Magnetic moments of Ba3MnNiO6 (C2/c)

The starting structure is that of Sr3CuRhO6 (C2/c), with Rh replaced by Ni, Cu replaced by Mn, and Sr replaced by Ba.

VASP relaxed the atoms and the lattice in PBE+U, with PBE PAW potentials (O, Mn_pv, Ni_pv, Ba_sv_GW), a 520 eV cutoff, Gaussian smearing of 0.05 eV, U = 3.9 eV on Mn d, U = 6.2 eV on Ni d and 3×3×3 k-points along the computed cell's own vectors. r2SCAN was run once at that geometry, with no U, from the same starting spins. The spins are collinear and spin–orbit coupling is left out, so no moment has an orbital part. An atom's moment is the part within a sphere round it, so the atoms' moments needn't add up to the cell's. In a test, such moments on V to Ni lay typically 0.2 to 0.4 μB from measured ordered moments. In a test, a search of spin orders like the one below ended with antiparallel spins for three in four known antiferromagnets, and with parallel ones for seven in eight ferromagnets.

Computing times, on virtual CPUs of a shared Intel Xeon server
Method | k-points | Work | Runs | Total CPU time
PBE+U (VASP) | 3×3×3 | 1 cell of 22 atoms, relaxed | 8 | 7.6 h
r2SCAN (VASP) | 3×3×3 | 1 cell of 22 atoms, fixed geometry | 1 | 44 min
A total includes any relaxation, mostly from another method's geometry, and further runs for band edges, spin states, other properties or references, whose cells and meshes can differ.

The PBE+U formation energy is against the pure elements, each relaxed by the same method but with no U on Mn or Ni. It includes the fitted corrections of Wang et al. (2021) that the Materials Project uses: −0.687 eV for each O, −1.668 eV for each Mn and −2.541 eV for each Ni. In a test on known compounds, such values lay typically 0.05 eV per atom from measured enthalpies, and over 0.18 in one case of ten. It doesn't show whether the crystal is stable against other compounds.

Property | Method and value
Net spin moment of the 22-atom cell | PBE+U gives 10.00 μB, r2SCAN gives 10.00 μB
Formation energy | PBE+U gives −2.350 eV/atom
Volume | PBE+U gives 15.32 Å³ per atom

In PBE+U the state given has parallel spins, and a gap at the computed k-points. Its spins started with sizes of 5 μB on Mn and 1 μB on Ni. The crystal was first relaxed from a start with parallel spins, and two other patterns of signs were then tried at that geometry. The first state is the one given. The nearest other had antiparallel spins that don't cancel, with a net moment of 8.00 μB for this cell, and lay 5 meV per atom of Mn or Ni above it. So small a difference leaves the true order open. The relaxation kept the symmetry of the atoms and their starting spins. Any distortions of under 0.02 Å were then averaged out.

The crystal is monoclinic, C2/c (No. 15), with a = 9.377 Å, b = 10.196 Å, c = 7.077 Å, β = 95.1°. These and the sites are of the conventional cell, and the computed one has 22 atoms.

Element | Site | Position | Spin moment in PBE+U (μB) | Spin moment in r2SCAN (μB)
O | 8f | 0.0596, 0.3339, 0.0201 | −0.08 | 0.00
O | 8f | 0.3609, 0.4078, 0.0790 | −0.08 | 0.00
O | 8f | 0.2980, 0.1869, 0.2903 | 0.02 | 0.10
Mn | 4e | 0, 0.7159, 1/4 | 3.86 | 3.68
Ni | 4c | 1/4, 1/4, 0 | 1.31 | 0.93
Ba | 4e | 0, 0.1071, 1/4 | −0.01 | 0.00
Ba | 8f | 0.1863, 0.4272, 0.3747 | 0.00 | 0.00